In5Ga2P7 (I-4m2)

In5Ga2P7 was derived from In5Ga2As7 (I-4m2; itself made from InAs by substitution) by replacing As by P.

The DFT code relaxed the cell in r2SCAN, with the DFT code's soft PAW datasets, plane waves to 500 eV, Gaussian smearing of 0.02 eV. A copy was also relaxed with the hybrid HSE06 and PBEsol.

Computing times, on virtual CPUs of a shared Intel Xeon server
Method | k-points | One run
r2SCAN | 6×6×6 | 2 min on 2 CPUs
PBEsol | 6×6×6 | 3 min on 1 CPU
HSE06 | 4×4×4 | 3.1 min on 4 CPUs
One run is the wall time to compute the 14-atom cell from scratch, at fixed geometry with those k-points, plus any analysis of its bands, orbitals and charges, which differs between methods. Semilocal runs correct the energies, forces and stresses of HSE06 for a coarse k-mesh, and a single run's time leaves them out.

The formation energy's elemental references include orthorhombic P. The hardness isn't simulated, but is estimated as 0.151 times the shear modulus, by Teter's empirical rule. In tests on known covalent crystals, that was typically within 20% of the measured hardness, and at times 50% off. It leaves out the hardening of real samples by alloying, dopants and other defects. The HSE06 k-mesh is coarse, which can put its gap about 0.1 eV off.

The crystal is tetragonal (I-4m2). Its primitive cell in fractional coordinates:
a, b, c = 4.077, 4.077, 20.512 Å; α, β, γ = 95.7°, 84.3°, 90°
Ga 0.6064 0.8936 0.7873
Ga 0.8936 0.6064 0.2127
P 0.7127 0.2873 0.5745
P 0.138 0.862 0.724
P 0.5747 0.4253 0.8505
P 0 0 0
P 0.4253 0.5747 0.1495
P 0.862 0.138 0.276
P 0.2873 0.7127 0.4255
In 0.1755 0.3245 0.649
In 0.0372 0.4628 0.9255
In 0.4628 0.0372 0.0745
In 0.3245 0.1755 0.351
In 0.75 0.75 0.5

At 0 K, r2SCAN finds no imaginary vibration at the zone centre.

Property | r2SCAN | HSE06 | PBEsol
Band gap (eV) | 1.18 | 1.57 | 0.73
Formation energy (eV/atom) | −0.395 | −0.368 | −0.245
Volume per atom (Å³) | 24.11 | 24.11 | 23.81
Bulk modulus (GPa) | n/a | n/a | 71
Vickers hardness estimate (GPa) | n/a | n/a | 5.5

In r2SCAN the gap is direct; the valence edge is mainly P p; the conduction edge is mainly P s, In s and Ga s.